Relaxed structures: SrTiSi2O7

In SrTiSi2O7, one Si atom in 8 was replaced by Fe, Sn or Sb. All runs used one cell of 44 atoms, in which the atoms and the lattice relaxed.

SrTiSi2O7 (Cmcm), relaxed in r2SCAN+rVV10:
{"group": "Cmcm", "cell": {"a": 5.336, "b": 14.354, "c": 7.068}, "sites": [["O", "4a", 0, 0, 0], ["O", "4c", 0, 0.1407, 0.25], ["O", "4c", 0, 0.4922, 0.75], ["O", "16h", 0.2494, 0.3453, 0.0627], ["Si", "8f", 0, 0.1099, 0.0251], ["Sr", "4c", 0, 0.3011, 0.75], ["Ti", "4c", 0, 0.3916, 0.25]]}

Fe substituting for Si in SrTiSi2O7 (Cmcm), 1 in 8, spin-polarized, relaxed in HSE06:
44
Lattice="-2.6554 7.3364 0.056 5.3428 -0.0432 -7.1395 -5.3486 -0.0699 -7.1444" pbc="T T T"
O 0.033 2.07 -12.393
O -3.998 5.041 -11.095
O -1.339 5.046 -11.091
Si 0.006 1.543 -10.858
O -0.018 -0.042 -10.702
Si -2.669 5.712 -10.479
O -1.339 2.187 -10.234
O 1.327 2.176 -10.186
Ti 2.664 1.504 -8.951
Ti -2.642 1.547 -8.943
Sr -5.319 4.382 -8.889
Sr -0.021 4.358 -8.883
O -2.669 5.286 -8.877
O 0.007 7.194 -8.877
O -5.327 7.239 -8.841
O 4.04 2.325 -7.693
O -3.948 2.383 -7.654
O -1.301 2.193 -7.578
O 1.398 2.139 -7.537
Si 2.654 5.585 -7.269
Si -2.672 5.706 -7.274
O -0.003 -0.053 -7.143
Fe -5.296 1.519 -7.019
O 2.631 7.156 -7.047
Si 0.028 1.524 -6.947
O -4.012 5.063 -6.658
O -6.687 4.946 -6.644
O 1.321 4.927 -6.647
O -1.349 5.033 -6.647
O -2.72 -0.012 -5.403
O 2.666 -0.02 -5.39
O 0.015 1.941 -5.35
Sr -2.685 2.909 -5.319
Sr 2.707 2.876 -5.312
Ti -5.354 5.679 -5.317
Ti 0.004 5.674 -5.31
O -1.33 5.045 -3.957
O -4.003 5.062 -3.97
Si 0.004 1.522 -3.754
O -2.641 7.28 -3.487
Si -2.668 5.697 -3.336
O -1.354 2.156 -3.17
O 1.334 2.19 -3.137
O -2.676 5.237 -1.741

Fe substituting for Si in SrTiSi2O7 (Cmcm), 1 in 8, spin-polarized, relaxed in r2SCAN:
44
Lattice="-2.6492 7.274 0.0431 5.3389 -0.0272 -7.1333 -5.3502 -0.0619 -7.1422" pbc="T T T"
O 0.037 2.102 -12.388
O -4.001 5.001 -11.108
O -1.339 5.004 -11.106
Si 0.007 1.561 -10.856
O -0.021 -0.026 -10.7
Si -2.669 5.665 -10.488
O -1.341 2.199 -10.231
O 1.327 2.191 -10.176
Ti -2.642 1.549 -8.937
Ti 2.666 1.504 -8.943
Sr -0.021 4.336 -8.892
Sr -5.321 4.352 -8.9
O -2.668 5.234 -8.886
O 0.015 7.11 -8.889
O -5.327 7.157 -8.85
O 4.033 2.321 -7.698
O -1.297 2.2 -7.58
O -3.928 2.394 -7.65
O 1.401 2.144 -7.536
Si 2.646 5.536 -7.269
Si -2.672 5.655 -7.284
O -0.007 -0.042 -7.138
Fe -5.283 1.522 -7.022
O 2.62 7.105 -7.005
Si 0.03 1.535 -6.943
O -6.683 4.902 -6.658
O 1.313 4.877 -6.652
O -4.015 5.02 -6.667
O -1.349 4.986 -6.652
O -2.722 0.029 -5.397
O 2.651 0.023 -5.38
O 0.017 1.961 -5.348
Sr 2.714 2.848 -5.317
Sr -2.684 2.886 -5.323
Ti -5.351 5.639 -5.329
Ti 0 5.635 -5.317
O -4.002 5.014 -3.984
O -1.329 4.996 -3.968
Si 0.005 1.534 -3.753
O -2.635 7.229 -3.501
Si -2.667 5.647 -3.345
O -1.354 2.163 -3.167
O 1.334 2.198 -3.128
O -2.677 5.19 -1.75

Fe substituting for Si in SrTiSi2O7 (Cmcm), 1 in 8, spin-polarized, relaxed in r2SCAN+rVV10:
44
Lattice="-2.6353 7.2173 0.041 5.3215 -0.0211 -7.1188 -5.3352 -0.0642 -7.1294" pbc="T T T"
O 0.044 2.112 -12.363
O -3.988 4.95 -11.095
O -1.329 4.954 -11.093
Si 0.009 1.562 -10.835
O -0.022 -0.023 -10.685
Si -2.659 5.613 -10.473
O -1.342 2.195 -10.213
O 1.324 2.188 -10.147
Ti -2.631 1.535 -8.919
Ti 2.66 1.489 -8.923
Sr -5.303 4.318 -8.887
Sr -0.019 4.301 -8.879
O -2.656 5.179 -8.874
O 0.022 7.033 -8.875
O -5.308 7.082 -8.833
O 4.028 2.312 -7.687
O -1.287 2.198 -7.575
O -3.902 2.389 -7.633
O 1.409 2.137 -7.518
Si 2.635 5.489 -7.256
Si -2.662 5.604 -7.274
O -0.007 -0.039 -7.124
Fe -5.255 1.515 -7.006
O 2.6 7.055 -6.985
Si 0.035 1.536 -6.928
O -4.007 4.976 -6.657
O 1.305 4.826 -6.639
O -6.661 4.851 -6.646
O -1.343 4.936 -6.637
O 2.636 0.043 -5.368
O -2.722 0.05 -5.392
O 0.017 1.967 -5.336
Sr 2.707 2.829 -5.304
Sr -2.671 2.865 -5.313
Ti -5.335 5.599 -5.325
Ti 0.001 5.595 -5.309
O -1.319 4.946 -3.964
O -3.989 4.966 -3.987
Si 0.005 1.535 -3.744
O -2.621 7.176 -3.495
Si -2.658 5.595 -3.341
O -1.356 2.157 -3.157
O 1.331 2.196 -3.112
O -2.669 5.134 -1.748

Sb substituting for Si in SrTiSi2O7 (Cmcm), 1 in 8, spin-polarized, relaxed in HSE06:
44
Lattice="-2.6717 7.2912 0.2263 5.3611 -0.2156 -7.1564 -5.361 -0.2287 -7.1563" pbc="T T T"
O -0.007 2.068 -12.246
O -4.003 4.799 -11.009
O -1.369 4.842 -11.024
O -0.04 -0.183 -10.826
Si -0.003 1.42 -10.729
Si -2.691 5.519 -10.394
O -1.343 2.021 -10.078
O 1.347 1.975 -10.08
Ti -2.645 1.3 -8.801
Ti 2.66 1.301 -8.8
Sr -5.291 3.985 -8.767
Sr -0.065 4.154 -8.782
O -2.671 5.146 -8.783
O -0.125 6.945 -8.599
O -5.198 6.953 -8.621
O -3.943 2.009 -7.48
O -1.325 2.039 -7.455
O 3.958 2.002 -7.474
O 1.345 2.03 -7.446
Si 2.693 5.333 -7.379
Si -2.682 5.542 -7.172
O -0.011 -0.197 -7.044
Si 0.009 1.385 -6.838
Sb -5.348 0.998 -6.669
O -6.717 4.806 -6.601
O -4.016 4.849 -6.585
O -1.336 4.87 -6.575
O 1.371 4.854 -6.585
O -2.861 -0.127 -5.563
O 2.807 -0.106 -5.503
Sr -2.643 2.798 -5.277
Ti -5.402 5.512 -5.267
Ti 0.038 5.536 -5.252
O 0.006 1.829 -5.242
Sr 2.659 2.807 -5.239
O -1.321 4.876 -3.936
O -4.036 4.962 -3.93
Si 0.013 1.382 -3.642
O -2.602 7.081 -3.364
Si -2.662 5.493 -3.29
O -1.335 2.001 -3.026
O 1.337 2.065 -3.021
O -2.674 4.876 -1.736
O -2.653 7.105 -0.616

Sb substituting for Si in SrTiSi2O7 (Cmcm), 1 in 8, spin-polarized, relaxed in PBEsol:
44
Lattice="-2.6555 7.2111 0.2477 5.3448 -0.2286 -7.1518 -5.3444 -0.2534 -7.1511" pbc="T T T"
O 0.008 2.065 -12.23
O -4.005 4.685 -10.987
O -1.364 4.729 -11.017
O -0.043 -0.203 -10.836
Si 0.008 1.407 -10.708
Si -2.689 5.414 -10.376
O -1.339 2.004 -10.051
O 1.367 1.955 -10.052
Ti -2.631 1.263 -8.777
Ti 2.669 1.265 -8.767
Sr -0.066 4.1 -8.763
O -2.657 5.038 -8.761
Sr -5.267 3.887 -8.734
O -5.148 6.816 -8.581
O -0.126 6.807 -8.558
O -3.921 1.979 -7.468
O -1.326 2.03 -7.444
O 1.36 2.019 -7.432
O 3.956 1.964 -7.447
Si 2.688 5.242 -7.377
Si -2.673 5.45 -7.146
O -0.017 -0.212 -6.996
Si 0.015 1.38 -6.821
Sb -5.305 0.922 -6.622
O -6.687 4.695 -6.587
O -4.013 4.749 -6.56
O -1.317 4.772 -6.555
O 1.366 4.767 -6.563
O -2.96 -0.114 -5.598
O 2.834 -0.089 -5.512
Sr -2.639 2.745 -5.27
Ti -5.406 5.42 -5.262
O 0.009 1.852 -5.224
Sr 2.673 2.742 -5.232
Ti 0.049 5.45 -5.242
O -1.309 4.77 -3.938
O -4.046 4.897 -3.921
Si 0.024 1.38 -3.624
O -2.561 6.993 -3.361
Si -2.65 5.4 -3.286
O -1.333 1.987 -3
O 1.355 2.064 -3.003
O -2.666 4.766 -1.731
O -2.629 7.03 -0.646

Sb substituting for Si in SrTiSi2O7 (Cmcm), 1 in 8, spin-polarized, relaxed in r2SCAN:
44
Lattice="-2.6708 7.2243 0.2297 5.36 -0.2166 -7.1591 -5.3609 -0.2305 -7.1597" pbc="T T T"
O -0.014 2.071 -12.246
O -3.997 4.733 -11.02
O -1.364 4.778 -11.032
O -0.04 -0.185 -10.831
Si -0.01 1.418 -10.73
Si -2.687 5.451 -10.397
O -1.354 2.008 -10.075
O 1.34 1.971 -10.075
Ti -2.652 1.272 -8.797
Ti 2.656 1.291 -8.796
Sr -5.287 3.954 -8.77
Sr -0.06 4.113 -8.783
O -2.668 5.075 -8.786
O -5.195 6.838 -8.623
O -0.137 6.85 -8.593
O -3.945 1.989 -7.475
O -1.332 2.022 -7.458
O 3.95 2.001 -7.471
O 1.34 2.033 -7.446
Si 2.696 5.284 -7.396
Si -2.677 5.475 -7.174
O -0.004 -0.2 -7.038
Si 0.007 1.383 -6.835
Sb -5.36 0.978 -6.661
O -6.713 4.772 -6.607
O -4.013 4.785 -6.585
O -1.329 4.806 -6.574
O 1.374 4.816 -6.591
O -2.845 -0.094 -5.552
O 2.807 -0.071 -5.499
Sr -2.649 2.745 -5.276
Ti -5.394 5.456 -5.27
Ti 0.041 5.482 -5.256
O 0.004 1.835 -5.239
Sr 2.656 2.785 -5.228
O -1.311 4.808 -3.939
O -4.032 4.892 -3.935
Si 0.01 1.376 -3.64
O -2.598 7.008 -3.378
Si -2.656 5.421 -3.296
O -1.341 1.985 -3.02
O 1.333 2.054 -3.01
O -2.668 4.806 -1.74
O -2.657 7.056 -0.653

Sb substituting for Si in SrTiSi2O7 (Cmcm), 1 in 8, spin-polarized, relaxed in r2SCAN+rVV10:
44
Lattice="-2.6643 7.1595 0.233 5.3442 -0.2194 -7.1403 -5.3464 -0.2317 -7.1419" pbc="T T T"
O -0.019 2.063 -12.216
O -3.987 4.668 -10.997
O -1.357 4.715 -11.006
O -0.041 -0.19 -10.809
Si -0.016 1.411 -10.701
Si -2.679 5.384 -10.37
O -1.361 1.991 -10.045
O 1.333 1.96 -10.044
Ti -2.651 1.246 -8.768
Ti 2.644 1.276 -8.767
Sr -0.059 4.074 -8.76
O -2.661 5.008 -8.761
Sr -5.272 3.917 -8.745
O -5.181 6.743 -8.599
O -0.15 6.767 -8.563
O -3.936 1.966 -7.449
O -1.335 2.005 -7.441
O 1.335 2.028 -7.427
O 3.934 1.99 -7.447
Si 2.689 5.232 -7.383
Si -2.668 5.411 -7.151
O -0.001 -0.203 -7.004
Si 0.005 1.379 -6.812
Sb -5.354 0.961 -6.636
O -6.692 4.733 -6.589
O -4.004 4.725 -6.563
O -1.32 4.745 -6.553
O 1.369 4.772 -6.573
O -2.833 -0.074 -5.532
O 2.809 -0.052 -5.484
Sr -2.646 2.703 -5.259
Ti -5.377 5.406 -5.256
O 0.002 1.844 -5.221
Sr 2.647 2.76 -5.207
Ti 0.042 5.432 -5.243
O -1.299 4.747 -3.931
O -4.023 4.834 -3.926
Si 0.008 1.372 -3.627
O -2.585 6.942 -3.381
Si -2.645 5.357 -3.29
O -1.345 1.972 -3.005
O 1.329 2.044 -2.991
O -2.657 4.741 -1.737
O -2.657 7.004 -0.673
